Relaxed structures: GaAl3N2As2

In GaAl3N2As2, every Ga atom was replaced by B or In. Each began in the structure of GaAl3N2As2, and the atoms and the lattice relaxed within its symmetry.

GaAl3N2As2 (Cm), relaxed in r2SCAN+D3(BJ) (our DFT code):
{"group": "Cm", "cell": {"a": 12.9, "b": 3.543, "c": 6.103, "beta": 117.33}, "sites": [["Al", "2a", 0.2224, 0, 0.8306], ["Al", "2a", 0.2828, 0.5, 0.4976], ["Al", "2a", 0.4977, 0, 0.8043], ["As", "2a", 0.0765, 0.5, 0.2554], ["As", "2a", 0.2925, 0.5, 0.1121], ["Ga", "2a", 0.4939, 0.5, 0.3603], ["N", "2a", 0.0478, 0, 0.721], ["N", "2a", 0.3264, 0, 0.6587]]}

GaAl3N2As2 (Cm), relaxed in HSE06 (our DFT code):
{"group": "Cm", "cell": {"a": 12.941, "b": 3.557, "c": 6.13, "beta": 117.39}, "sites": [["Al", "2a", 0.2222, 0, 0.8294], ["Al", "2a", 0.2834, 0.5, 0.4987], ["Al", "2a", 0.498, 0, 0.8046], ["As", "2a", 0.0767, 0.5, 0.2565], ["As", "2a", 0.2917, 0.5, 0.111], ["Ga", "2a", 0.4938, 0.5, 0.3608], ["N", "2a", 0.0475, 0, 0.7201], ["N", "2a", 0.3267, 0, 0.6588]]}

GaAl3N2As2 (Cm), relaxed in HSEsol (our DFT code):
{"group": "Cm", "cell": {"a": 12.865, "b": 3.54, "c": 6.084, "beta": 117.46}, "sites": [["Al", "2a", 0.2214, 0, 0.8264], ["Al", "2a", 0.2848, 0.5, 0.5004], ["Al", "2a", 0.4986, 0, 0.8058], ["As", "2a", 0.0772, 0.5, 0.259], ["As", "2a", 0.291, 0.5, 0.1095], ["Ga", "2a", 0.493, 0.5, 0.3599], ["N", "2a", 0.0468, 0, 0.7198], ["N", "2a", 0.3272, 0, 0.6593]]}

GaAl3N2As2 (Cm), relaxed in LDA (CP2K):
{"group": "Cm", "cell": {"a": 12.825, "b": 3.523, "c": 6.089, "beta": 117.24}, "sites": [["Al", "2a", 0.2221, 0, 0.8274], ["Al", "2a", 0.284, 0.5, 0.5014], ["Al", "2a", 0.4992, 0, 0.8051], ["As", "2a", 0.0772, 0.5, 0.256], ["As", "2a", 0.2898, 0.5, 0.1112], ["Ga", "2a", 0.4923, 0.5, 0.3584], ["N", "2a", 0.0479, 0, 0.7201], ["N", "2a", 0.3276, 0, 0.6604]]}

BAl3N2As2 (Cm), relaxed in r2SCAN+D3(BJ) (our DFT code):
{"group": "Cm", "cell": {"a": 12.407, "b": 3.399, "c": 5.867, "beta": 116.97}, "sites": [["Al", "2a", 0.0031, 0.5, 0.8004], ["Al", "2a", 0.2252, 0, 0.9375], ["Al", "2a", 0.2741, 0.5, 0.3759], ["As", "2a", 0.1884, 0, 0.5131], ["As", "2a", 0.4403, 0, 0.1515], ["B", "2a", 0.4997, 0.5, 0.382], ["N", "2a", 0.1747, 0.5, 0.0047], ["N", "2a", 0.4546, 0.5, 0.5949]]}

BAl3N2As2 (Cm), relaxed in HSE06 (our DFT code):
{"group": "Cm", "cell": {"a": 12.432, "b": 3.409, "c": 5.885, "beta": 116.97}, "sites": [["Al", "2a", 0.2258, 0, 0.6248], ["Al", "2a", 0.2751, 0.5, 0.0628], ["Al", "2a", 0.4968, 0, 0.2001], ["As", "2a", 0.0594, 0.5, 0.8465], ["As", "2a", 0.312, 0.5, 0.4877], ["B", "2a", 0.0004, 0, 0.6173], ["N", "2a", 0.0451, 0, 0.4055], ["N", "2a", 0.3254, 0, 0.9954]]}

BAl3N2As2 (Cm), relaxed in HSEsol (our DFT code):
{"group": "Cm", "cell": {"a": 12.35, "b": 3.393, "c": 5.855, "beta": 116.87}, "sites": [["Al", "2a", 0.2252, 0, 0.6259], ["Al", "2a", 0.2758, 0.5, 0.0638], ["Al", "2a", 0.4974, 0, 0.1999], ["As", "2a", 0.0596, 0.5, 0.8455], ["As", "2a", 0.3116, 0.5, 0.4882], ["B", "2a", 0.4999, 0.5, 0.6165], ["N", "2a", 0.0448, 0, 0.4043], ["N", "2a", 0.3257, 0, 0.996]]}

InAl3N2As2 (Cm), relaxed in r2SCAN (our DFT code):
{"group": "Cm", "cell": {"a": 13.382, "b": 3.566, "c": 6.35, "beta": 117.43}, "sites": [["Al", "2a", 0.2185, 0, 0.8344], ["Al", "2a", 0.2847, 0.5, 0.5041], ["Al", "2a", 0.4978, 0, 0.8056], ["As", "2a", 0.087, 0.5, 0.2437], ["As", "2a", 0.283, 0.5, 0.1059], ["In", "2a", 0.4899, 0.5, 0.3501], ["N", "2a", 0.0502, 0, 0.7351], ["N", "2a", 0.3289, 0, 0.6609]]}

InAl3N2As2 (Cm), relaxed in PBEsol (our DFT code):
{"group": "Cm", "cell": {"a": 13.318, "b": 3.522, "c": 6.377, "beta": 117.16}, "sites": [["Al", "2a", 0.0003, 0.5, 0.8054], ["Al", "2a", 0.2195, 0, 0.8257], ["Al", "2a", 0.2871, 0.5, 0.5109], ["As", "2a", 0.088, 0.5, 0.2439], ["As", "2a", 0.278, 0.5, 0.105], ["In", "2a", 0.4857, 0.5, 0.3498], ["N", "2a", 0.0508, 0, 0.7338], ["N", "2a", 0.3306, 0, 0.6656]]}

InAl3N2As2 (Cm), relaxed in r2SCAN+D3(BJ) (our DFT code):
{"group": "Cm", "cell": {"a": 13.317, "b": 3.554, "c": 6.305, "beta": 117.38}, "sites": [["Al", "2a", 0.2185, 0, 0.8312], ["Al", "2a", 0.2857, 0.5, 0.5055], ["Al", "2a", 0.4984, 0, 0.8069], ["As", "2a", 0.0876, 0.5, 0.2458], ["As", "2a", 0.2819, 0.5, 0.1041], ["In", "2a", 0.4889, 0.5, 0.3489], ["N", "2a", 0.0498, 0, 0.7356], ["N", "2a", 0.3291, 0, 0.6621]]}

InAl3N2As2 (Cm), relaxed in HSE06 (our DFT code):
{"group": "Cm", "cell": {"a": 13.356, "b": 3.586, "c": 6.301, "beta": 117.7}, "sites": [["Al", "2a", 0.2168, 0, 0.8284], ["Al", "2a", 0.2877, 0.5, 0.509], ["Al", "2a", 0.4992, 0, 0.8083], ["As", "2a", 0.0883, 0.5, 0.2511], ["As", "2a", 0.2806, 0.5, 0.1005], ["In", "2a", 0.4884, 0.5, 0.3465], ["N", "2a", 0.0486, 0, 0.7342], ["N", "2a", 0.3304, 0, 0.6619]]}

InAl3N2As2 (Cm), relaxed in HSEsol (our DFT code):
{"group": "Cm", "cell": {"a": 13.27, "b": 3.571, "c": 6.232, "beta": 117.75}, "sites": [["Al", "2a", 0.2164, 0, 0.823], ["Al", "2a", 0.2898, 0.5, 0.5114], ["Al", "2a", 0.5, 0, 0.8102], ["As", "2a", 0.0893, 0.5, 0.2558], ["As", "2a", 0.2792, 0.5, 0.0979], ["In", "2a", 0.487, 0.5, 0.3442], ["N", "2a", 0.0475, 0, 0.7341], ["N", "2a", 0.3309, 0, 0.6634]]}

InAl3N2As2 (Cm), relaxed in LDA (CP2K):
{"group": "Cm", "cell": {"a": 13.224, "b": 3.495, "c": 6.34, "beta": 117.09}, "sites": [["Al", "2a", 0.0003, 0.5, 0.8052], ["Al", "2a", 0.2205, 0, 0.8285], ["Al", "2a", 0.2861, 0.5, 0.5096], ["As", "2a", 0.0878, 0.5, 0.242], ["As", "2a", 0.2778, 0.5, 0.1058], ["In", "2a", 0.4859, 0.5, 0.3497], ["N", "2a", 0.0515, 0, 0.734], ["N", "2a", 0.3302, 0, 0.6651]]}

InAl3N2As2 (Cm), held on the lattice of GaAl3N2As2, relaxed in r2SCAN (our DFT code) (doubtful: two programs disagree under PBEsol):
{"group": "Cm", "cell": {"a": 12.95, "b": 3.556, "c": 6.137, "beta": 117.27}, "sites": [["Al", "2a", 0.0012, 0.5, 0.8152], ["Al", "2a", 0.2169, 0, 0.8159], ["Al", "2a", 0.2936, 0.5, 0.5139], ["As", "2a", 0.091, 0.5, 0.2599], ["As", "2a", 0.2757, 0.5, 0.0905], ["In", "2a", 0.485, 0.5, 0.3432], ["N", "2a", 0.0458, 0, 0.7372], ["N", "2a", 0.3309, 0, 0.6642]]}

InAl3N2As2 (Cm), held on the lattice of GaAl3N2As2, relaxed in PBEsol (our DFT code) (doubtful: two programs disagree under PBEsol):
{"group": "Cm", "cell": {"a": 12.918, "b": 3.557, "c": 6.117, "beta": 117.39}, "sites": [["Al", "2a", 0.0045, 0.5, 0.8263], ["Al", "2a", 0.2104, 0, 0.7899], ["Al", "2a", 0.3102, 0.5, 0.5344], ["As", "2a", 0.1, 0.5, 0.2828], ["As", "2a", 0.2665, 0.5, 0.0769], ["In", "2a", 0.4789, 0.5, 0.3284], ["N", "2a", 0.0349, 0, 0.7298], ["N", "2a", 0.3347, 0, 0.6715]]}

InAl3N2As2 (Cm), held on the lattice of GaAl3N2As2, relaxed in r2SCAN+D3(BJ) (our DFT code):
{"group": "Cm", "cell": {"a": 12.9, "b": 3.543, "c": 6.103, "beta": 117.33}, "sites": [["Al", "2a", 0.002, 0.5, 0.818], ["Al", "2a", 0.2156, 0, 0.8104], ["Al", "2a", 0.2964, 0.5, 0.5169], ["As", "2a", 0.0926, 0.5, 0.2649], ["As", "2a", 0.2739, 0.5, 0.0873], ["In", "2a", 0.4836, 0.5, 0.3404], ["N", "2a", 0.0442, 0, 0.7368], ["N", "2a", 0.3318, 0, 0.6653]]}

InAl3N2As2 (Cm), held on the lattice of GaAl3N2As2, relaxed in HSE06 (our DFT code):
{"group": "Cm", "cell": {"a": 12.941, "b": 3.557, "c": 6.13, "beta": 117.39}, "sites": [["Al", "2a", 0.0023, 0.5, 0.8178], ["Al", "2a", 0.2154, 0, 0.81], ["Al", "2a", 0.2968, 0.5, 0.5186], ["As", "2a", 0.0925, 0.5, 0.2659], ["As", "2a", 0.2736, 0.5, 0.0868], ["In", "2a", 0.4836, 0.5, 0.3406], ["N", "2a", 0.0437, 0, 0.7351], ["N", "2a", 0.332, 0, 0.6652]]}

InAl3N2As2 (Cm), held on the lattice of GaAl3N2As2, relaxed in HSEsol (our DFT code):
{"group": "Cm", "cell": {"a": 12.866, "b": 3.54, "c": 6.084, "beta": 117.47}, "sites": [["Al", "2a", 0.003, 0.5, 0.8209], ["Al", "2a", 0.2137, 0, 0.8033], ["Al", "2a", 0.3008, 0.5, 0.5226], ["As", "2a", 0.0946, 0.5, 0.2725], ["As", "2a", 0.2719, 0.5, 0.0835], ["In", "2a", 0.4822, 0.5, 0.337], ["N", "2a", 0.0411, 0, 0.7335], ["N", "2a", 0.3328, 0, 0.6666]]}
